Relaxed structures: Sn2ZnO3

One point defect at a time was put into Sn2ZnO3: O vacancy (next to 2 Sn and 1 Zn); O vacancy (next to 1 Sn and 2 Zn); Zn vacancy. The perfect cell has 24 atoms. Its lattice was held, and the atoms relaxed.

Sn2ZnO3 (Pmn21), relaxed in r2SCAN+rVV10:
{"group": "Pmn2_1", "cell": {"a": 3.314, "b": 4.681, "c": 14.039}, "sites": [["O", "2a", 0, 0.2548, 0.2701], ["O", "2a", 0, 0.7636, 0.6038], ["O", "2a", 0, 0.9147, 0.9383], ["Sn", "2a", 0, 0.0175, 0.7938], ["Sn", "2a", 0, 0.4907, 0.144], ["Zn", "2a", 0, 0.0253, 0.5]]}

A neutral O vacancy (next to 2 Sn and 1 Zn) in Sn2ZnO3 (Pmn21), 24-atom cell, relaxed in r2SCAN+rVV10:
23
Lattice="-3.3145 4.6814 0 -3.3145 -4.6814 0 3.3145 0 14.0393" pbc="T T T"
Zn -4.972 0.176 0.284
O -1.657 0.969 1.463
Sn -3.263 -2.584 1.869
Sn -3.366 2.097 1.869
O -3.369 1.056 3.691
O 0.054 1.056 3.691
Sn -4.972 -0.249 4.104
Sn -1.657 -0.176 4.065
O -4.972 0.279 6.108
O -1.657 0.391 6.089
Zn -3.3 0.107 6.985
Zn -0.014 0.107 6.985
O -3.311 -1.015 8.522
O -0.004 -1.015 8.522
Sn -1.657 -2.222 9.076
Sn -1.657 2.481 9.104
O -1.657 -1.136 10.848
O 1.657 -1.095 10.892
Sn -3.287 0.167 11.21
Sn -0.027 0.167 11.21
O -3.233 -0.274 13.25
O -0.081 -0.274 13.25
Zn 1.657 -0.172 13.952

A neutral O vacancy (next to 2 Sn and 1 Zn) in Sn2ZnO3 (Pmn21), 24-atom cell, relaxed in rVV10:
23
Lattice="-3.3914 4.7296 0 -3.3914 -4.7296 0 3.3914 0 14.5217" pbc="T T T"
Zn -5.087 0.212 0.3
O -1.696 1.045 1.479
Sn -3.337 -2.561 1.929
Sn -3.445 2.169 1.929
O -3.442 1.138 3.816
O 0.05 1.138 3.816
Sn -5.087 -0.187 4.245
Sn -1.696 -0.133 4.21
O -5.087 0.28 6.318
O -1.696 0.359 6.307
Zn -3.38 0.008 7.178
Zn -0.012 0.008 7.178
O -3.387 -1.065 8.774
O -0.004 -1.065 8.774
Sn -1.696 -2.27 9.397
Sn -1.696 2.486 9.431
O -1.696 -1.192 11.231
O 1.696 -1.135 11.271
Sn -3.359 0.14 11.645
Sn -0.032 0.14 11.645
O -3.313 -0.293 13.744
O -0.078 -0.293 13.744
Zn 1.696 -0.1 14.418

A neutral O vacancy (next to 1 Sn and 2 Zn) in Sn2ZnO3 (Pmn21), 24-atom cell, relaxed in r2SCAN+rVV10:
23
Lattice="-3.3145 4.6814 0 -3.3145 -4.6814 0 3.3145 0 14.0393" pbc="T T T"
O -4.972 0.978 1.509
O -1.657 0.984 1.507
Sn -3.315 -2.527 2.095
Sn -3.314 2.155 2.095
O -3.335 1.046 3.867
O 0.021 1.046 3.867
Sn -4.972 -0.233 4.291
Sn -1.657 -0.184 4.336
O -1.657 0.452 6.293
Zn -3.569 0.269 6.93
Zn 0.255 0.269 6.93
O -3.359 -1.034 8.336
O 0.045 -1.034 8.336
Sn -1.657 -2.128 8.894
Sn -1.657 2.449 9.004
O -1.657 -1.059 10.694
O 1.657 -1.064 10.745
Sn -3.317 0.186 11.137
Sn 0.003 0.186 11.137
O -0.001 -0.409 13.149
O 0.001 4.273 13.149
Zn -1.657 -0.154 14.015
Zn 1.657 -0.162 14.018

A neutral O vacancy (next to 1 Sn and 2 Zn) in Sn2ZnO3 (Pmn21), 24-atom cell, relaxed in rVV10:
23
Lattice="-3.3914 4.7296 0 -3.3914 -4.7296 0 3.3914 0 14.5217" pbc="T T T"
O -1.696 1.048 1.536
O -5.087 1.023 1.553
Sn -3.389 -2.5 2.157
Sn -3.394 2.23 2.157
O -3.413 1.146 4.004
O 0.022 1.146 4.004
Sn -5.087 -0.172 4.393
Sn -1.696 -0.129 4.471
O -1.696 0.395 6.506
Zn -3.647 0.153 7.151
Zn 0.255 0.153 7.151
O -3.434 -1.095 8.64
O 0.043 -1.095 8.64
Sn -1.696 -2.211 9.236
Sn -1.696 2.416 9.328
O 1.696 -1.163 11.145
O -1.696 -1.149 11.101
Sn -3.397 0.13 11.525
Sn 0.006 0.13 11.525
O -0.001 -0.369 13.623
O 0.001 4.36 13.623
Zn -1.696 -0.048 14.462
Zn 1.696 -0.049 14.464

A neutral Zn vacancy in Sn2ZnO3 (Pmn21), 24-atom cell, relaxed in r2SCAN+rVV10:
23
Lattice="-3.3145 4.6814 0 -3.3145 -4.6814 0 3.3145 0 14.0393" pbc="T T T"
Zn -4.571 -0.131 0.204
O -2.971 3.657 0.235
O -4.888 1.434 1.398
O -1.723 1.382 1.735
Sn -3.307 -2.157 1.831
Sn -3.33 2.626 1.969
Sn -1.625 0.187 3.564
O -3.25 -3.249 3.702
Sn -4.988 0.073 3.846
O -3.354 1.339 3.774
O -1.653 -0.11 5.662
O -5.004 -0.022 5.898
Zn -3.272 -0.378 6.624
Zn -0.076 -0.297 6.719
O -3.366 -1.261 8.296
O -0.117 -1.037 8.455
Sn -1.755 2.432 9.091
Sn -1.753 -2.234 9.233
O 1.553 -1.144 10.876
O -1.87 -1.056 10.972
Sn -0.132 0.219 11.127
Sn -3.561 -0.292 12.114
O 0.139 0.011 13.079

A neutral Zn vacancy in Sn2ZnO3 (Pmn21), 24-atom cell, relaxed in rVV10:
23
Lattice="-3.3914 4.7296 0 -3.3914 -4.7296 0 3.3914 0 14.5217" pbc="T T T"
Zn -4.713 -0.096 0.178
O -3.04 3.712 0.268
O -4.983 1.447 1.435
O -1.724 1.385 1.804
Sn -3.359 -2.158 1.919
Sn -3.375 2.618 2.009
Sn -1.634 0.212 3.749
O -3.303 -3.234 3.853
O -3.404 1.408 3.9
Sn -5.081 0.103 4.027
O -1.69 -0.049 5.917
O -5.111 0.026 6.13
Zn -3.348 -0.368 6.85
Zn -0.064 -0.306 6.931
O -3.465 -1.245 8.558
O -0.126 -1.089 8.683
Sn -1.805 2.449 9.363
Sn -1.819 -2.252 9.502
O 1.555 -1.216 11.235
O -1.947 -1.089 11.318
Sn -0.155 0.188 11.542
Sn -0.281 4.315 12.52
O 0.114 -0.037 13.537
